Orthorhombic Lu3Cr2Ge3 from first principles

The starting structure is that of Er3Fe2Ge3 (Cmcm), with Fe replaced by Cr, and Er replaced by Lu.

Method
VASP relaxed the atoms and the lattice in PBE, with PBE PAW potentials (Cr_pv, Ge_d, Lu_3), a 520 eV cutoff, Gaussian smearing of 0.1 eV and 7×7×2 k-points along the computed cell's own vectors. The spins are collinear and spin–orbit coupling is left out, so no moment has an orbital part. An atom's moment is the part within a sphere round it, so the atoms' moments needn't add up to the cell's. In a test, such moments on V to Ni lay typically 0.2 to 0.4 μB from measured ordered moments. In a test, a search of spin orders like the one below ended with antiparallel spins for three in four known antiferromagnets, and with parallel ones for seven in eight ferromagnets.

Computing times, on virtual CPUs of a shared server
Method | k-points | Work | Runs | Total CPU time
PBE (VASP) | 7×7×2 | 1 cell of 16 atoms, relaxed | 9 | 14 h
A total includes any relaxation, mostly from another method's geometry, and further runs for band edges, spin states, other properties or references, whose cells and meshes can differ.

The PBE formation energy is against the pure elements, each relaxed by the same method, and has no fitted corrections. In a test on known compounds, such values lay typically 0.05 eV per atom from measured enthalpies, and over 0.18 in one case of ten. It doesn't show whether the crystal is stable against other compounds.

Results
Property | Method and value
Net spin moment of the 16-atom cell | PBE gives 0.00 μB
Formation energy | PBE gives −0.506 eV/atom
Volume | PBE gives 19.55 Å³ per atom

In PBE the state given has antiparallel spins that cancel, and no gap or one of under 0.1 eV. Its spins started with sizes of 3 μB on Cr. The crystal was first relaxed from a start with parallel spins, and two other patterns of signs were then tried at that geometry. The lower lay 3 meV per atom of Cr below the first state, so it was relaxed in its turn and is the one given. The first had parallel spins, with a net moment of 9.80 μB for this cell. So small a difference leaves the true order open. The relaxation kept the symmetry of the atoms and their starting spins. Any distortions of under 0.02 Å were then averaged out.

Structure
The crystal is orthorhombic (Cmcm). Its 16-atom cell in JSON:
{"lattice_angstrom": [[2.0814, -5.4994, 0.0], [2.0814, 5.4994, 0.0], [0.0, 0.0, 13.6603]], "species": ["Cr", "Cr", "Cr", "Cr", "Ge", "Ge", "Ge", "Ge", "Ge", "Ge", "Lu", "Lu", "Lu", "Lu", "Lu", "Lu"], "fractional": [[0.7798, 0.2202, 0.9165], [0.2202, 0.7798, 0.0835], [0.7798, 0.2202, 0.5835], [0.2202, 0.7798, 0.4165], [0.6084, 0.3916, 0.4585], [0.3916, 0.6084, 0.5415], [0.6084, 0.3916, 0.0415], [0.3916, 0.6084, 0.9585], [0.3419, 0.6581, 0.25], [0.6581, 0.3419, 0.75], [0.9293, 0.0707, 0.3848], [0.0707, 0.9293, 0.6152], [0.9293, 0.0707, 0.1152], [0.0707, 0.9293, 0.8848], [0.6458, 0.3542, 0.25], [0.3542, 0.6458, 0.75]]}

Spin moments in μB, in the same order of atoms:
PBE: 2.76 −2.76 −2.76 2.76 −0.01 0.01 0.01 −0.01 0.00 0.00 0.00 0.00 0.00 0.00 0.00 0.00